Tetragonal LiGaZr2O6 from first principles

LiGaZr2O6 was derived from LiGaTi2O6 (P4/mmm; itself made from PbZrO3 by substitution) by replacing Ti by Zr.

VASP relaxed the cell in PBE, with PBE PAW potentials (Li_sv, O, Ga_d, Zr_sv), a 520 eV cutoff, Gaussian smearing of 0.1 eV. That geometry also served for r2SCAN (VASP). A copy was also relaxed with the machine-learned potential SevenNet-0.

Computing times, on virtual CPUs of a shared server
Method | k-points | One run
PBE (VASP) | 8×8×4 | 3 min on 2 CPUs
r2SCAN (VASP) | 8×8×4 | 3.7 min on 6 CPUs
SevenNet-0 | n/a | under 1 s on 1 CPU
One run is the wall time to compute the 10-atom cell from scratch, at fixed geometry with those k-points, plus any analysis of its bands, orbitals and charges, which differs between methods.

A machine-learned potential finds that this structure, once disturbed, distorts and gains at least 591 meV per atom. The density of states is a broadened average over interpolated bands, and can be 20% or more from the value at the Fermi level itself.

The crystal is tetragonal (P4/mmm). Its primitive cell in extended XYZ format, in Å:
10
Lattice="4.1147 0 0 0 4.1147 0 0 0 8.2531" pbc="T T T"
Li 2.057 2.057 4.127
O 0 0 0
O 0 2.057 6.447
O 2.057 0 6.447
O 0 0 4.127
O 0 2.057 1.806
O 2.057 0 1.806
Zr 0 0 6.194
Zr 0 0 2.059
Ga 2.057 2.057 0

At 0 K, SevenNet-0 finds it unstable, with imaginary vibration at the zone centre (down to 266i cm⁻¹).

Formation energy (eV/atom): PBE gives −2.148, SevenNet-0 gives −2.115
Volume per atom (Å³): PBE gives 13.97, SevenNet-0 gives 13.87
Density of states at E_F (states/eV per atom): PBE gives 0.60, r2SCAN gives 0.51

It has no band gap in PBE, and the states at the Fermi level are mainly O p.